HfTiTa4Nb2C8 (P-1)

HfTiTa4Nb2C8 was modelled from TiTa2NbC4 (C2/m; itself made from TaC by substitution) by replacing 50% of the Ti by Hf in an ordered pattern.

How was it computed?
r2SCAN: meta-GGA DFT (VASP), gave the structure
PBEsol: plane-wave DFT (Quantum ESPRESSO), relaxed for itself
SevenNet-l3i5: machine-learned potential, relaxed for itself

Computing times, on virtual CPUs of a shared server
Method | k-points | One run
r2SCAN (VASP) | 6×6×6 | not given
r2SCAN (GPAW) | 6×6×6 | 13 min on 8 CPUs
PBEsol (Quantum ESPRESSO) | 6×6×6 | not given
LAK (VASP) | 6×6×6 | not given
SevenNet-l3i5 | n/a | 1.1 s on 1 CPU
One run is the wall time to compute the 16-atom cell from scratch, at fixed geometry with those k-points, plus any analysis of its bands, orbitals and charges, which differs between methods.

The density of states is a broadened average over interpolated bands, and can be 20% or more from the value at the Fermi level itself. The formation energy's elemental references include diamond-cubic C.

Where are the atoms?
The crystal is triclinic (P-1). Its primitive cell in extended XYZ format, in Å:
16
Lattice="5.2519 -1.5812 0.0013 -0.9573 3.1638 5.3957 -0.9584 -3.1648 5.3961" pbc="T T T"
C 0.97 -0.027 2.03
C 0.01 0.025 7.421
C 0.502 1.578 4.74
C 0.485 -1.579 4.707
C 2.367 -1.555 8.763
C 3.326 -1.607 3.372
C 2.834 -3.16 6.054
C 2.852 -0.003 6.086
Hf -0.479 1.582 2.698
Ti -0.479 -1.582 2.698
Nb 0 0 0
Nb -0.958 0 5.396
Ta 1.447 -1.573 6.746
Ta 1.434 1.575 6.752
Ta 1.89 -0.009 4.047
Ta 1.902 -3.157 4.041

What does the calculation predict?
Property | r2SCAN | PBEsol | SevenNet-l3i5
Formation energy (eV/atom) | −0.844 | −0.768 | −0.723
Volume per atom (Å³) | 11.21 | 10.98 | 11.33
Bulk modulus (GPa) | n/a | n/a | 294
Density of states within 0.4 eV of E_F (states/eV per atom) | 0.30 | 0.31 | n/a

It has no band gap in r2SCAN, and the states at the Fermi level are mainly Ta d and Nb d.

What is known of its stability?
At 0 K, SevenNet-l3i5 finds no imaginary vibration in a supercell of 32 atoms. Its r2SCAN energy of mixing from TiTa2NbC4 and HfTa2NbC4 in the C2/m structure is +3 meV/atom.